Relaxed structures: Fe2PtNi

Biaxial strain was applied to Fe2PtNi in the (001) plane. Positive strain is tensile. Indices refer to the conventional cell of the ordered crystal (P2/m). On the hexagonal axes of the simpler crystal in which Ni and Pt aren't told apart, (001) is of the type {0001}. The atoms and the rest of the lattice relaxed, so that the only stress is the imposed one.

Fe2PtNi (P2/m), -1.5% biaxial strain in the (001) plane, spin-polarized, relaxed in PBE (VASP):
{"group": "P2/m", "cell": {"a": 4.399, "b": 2.623, "c": 4.555, "beta": 108.0}, "sites": [["Fe", "1a", 0, 0, 0], ["Fe", "1e", 0.5, 0.5, 0], ["Ni", "1g", 0.5, 0, 0.5], ["Pt", "1f", 0, 0.5, 0.5]]}

Fe2PtNi (P2/m), -0.75% biaxial strain in the (001) plane, spin-polarized, relaxed in PBE (VASP):
{"group": "P2/m", "cell": {"a": 4.433, "b": 2.643, "c": 4.54, "beta": 108.21}, "sites": [["Fe", "1a", 0, 0, 0], ["Fe", "1e", 0.5, 0.5, 0], ["Ni", "1g", 0.5, 0, 0.5], ["Pt", "1f", 0, 0.5, 0.5]]}

Fe2PtNi (P2/m), +0.75% biaxial strain in the (001) plane, spin-polarized, relaxed in PBE (VASP):
{"group": "P2/m", "cell": {"a": 4.5, "b": 2.683, "c": 4.51, "beta": 108.62}, "sites": [["Fe", "1a", 0, 0, 0], ["Fe", "1e", 0.5, 0.5, 0], ["Ni", "1g", 0.5, 0, 0.5], ["Pt", "1f", 0, 0.5, 0.5]]}

Fe2PtNi (P2/m), +1.5% biaxial strain in the (001) plane, spin-polarized, relaxed in PBE (VASP):
{"group": "P2/m", "cell": {"a": 4.495, "b": 2.703, "c": 4.533, "beta": 108.82}, "sites": [["Fe", "1a", 0, 0, 0], ["Fe", "1f", 0, 0.5, 0.5], ["Ni", "1g", 0.5, 0, 0.5], ["Pt", "1e", 0.5, 0.5, 0]]}

Fe2PtNi (P2/m), +1.5% biaxial strain in the (001) plane, other dimensions held, spin-polarized, relaxed in PBE (VASP):
{"group": "P2/m", "cell": {"a": 4.532, "b": 2.703, "c": 4.533, "beta": 108.67}, "sites": [["Fe", "1a", 0, 0, 0], ["Fe", "1f", 0, 0.5, 0.5], ["Ni", "1g", 0.5, 0, 0.5], ["Pt", "1e", 0.5, 0.5, 0]]}
